Relaxed structures: GdFePt

In GdFePt, every Gd atom was replaced by Dy or Lu. Each began in the structure of GdFePt, and the atoms and the lattice relaxed within its symmetry.

LuFePt (Imma), held on the lattice of GdFePt, spin-polarized, relaxed in PBE (VASP):
{"group": "Imma", "cell": {"a": 5.087, "b": 5.571, "c": 7.588}, "sites": [["Fe", "4c", 0.25, 0.25, 0.25], ["Lu", "4e", 0, 0.25, 0.8816], ["Pt", "4b", 0, 0, 0.5]]}
